Relaxed structures: PdNi

Films of PdNi with (100) faces were cut to different thicknesses. Each has the bulk's composition, and bare surfaces. Indices refer to the conventional cell of the ordered crystal (C2/m). On the cubic axes of the simpler crystal in which Ni and Pd aren't told apart, (100) is of the type {111}. The in-plane lattice was held at the bulk's, and all atoms relaxed.

The (100) surface of PdNi (C2/m), 4.3 Å film, spin-polarized, relaxed in PBE (Quantum ESPRESSO):
4
Lattice="2.7079 0 0 0 4.5104 0 0 0 15.3013" pbc="T T F"
Pd 1.354 0.879 6.491
Ni 0 3.121 6.702
Ni 1.354 2.428 8.599
Pd 0 0.159 8.81

The (100) surface of PdNi (C2/m), 8.7 Å film, spin-polarized, relaxed in PBE (Quantum ESPRESSO):
8
Lattice="2.7079 0 0 0 4.5104 0 0 0 19.6398" pbc="T T F"
Pd 1.354 0.843 6.489
Ni 0 3.075 6.696
Ni 1.354 2.415 8.641
Pd 0 0.12 8.807
Pd 0 1.957 10.833
Ni 1.354 4.173 10.998
Ni 0 3.512 12.944
Pd 1.354 1.234 13.151

The (100) surface of PdNi (C2/m), 13.0 Å film, spin-polarized, relaxed in PBE (Quantum ESPRESSO):
12
Lattice="2.7079 0 0 0 4.5104 0 0 0 23.9782" pbc="T T F"
Pd 1.354 0.826 6.484
Ni 0 3.061 6.69
Ni 1.354 2.395 8.628
Pd 0 0.105 8.806
Pd 0 1.951 10.834
Ni 1.354 4.158 10.994
Ni 0 3.468 12.984
Pd 1.354 1.164 13.145
Pd 1.354 3.011 15.172
Ni 0 0.72 15.35
Ni 1.354 0.055 17.288
Pd 0 2.289 17.494

The (100) surface of PdNi (C2/m), 17.4 Å film, spin-polarized, relaxed in PBE (Quantum ESPRESSO):
16
Lattice="2.7079 0 0 0 4.5104 0 0 0 28.3167" pbc="T T F"
Pd 1.354 0.84 6.479
Ni 0 3.075 6.683
Ni 1.354 2.408 8.623
Pd 0 0.116 8.8
Pd 0 1.955 10.828
Ni 1.354 4.161 10.988
Ni 0 3.469 12.979
Pd 1.354 1.167 13.137
Pd 1.354 2.987 15.18
Ni 0 0.685 15.337
Ni 1.354 4.503 17.329
Pd 0 2.199 17.489
Pd 0 4.038 19.517
Ni 1.354 1.746 19.694
Ni 0 1.079 21.634
Pd 1.354 3.313 21.838
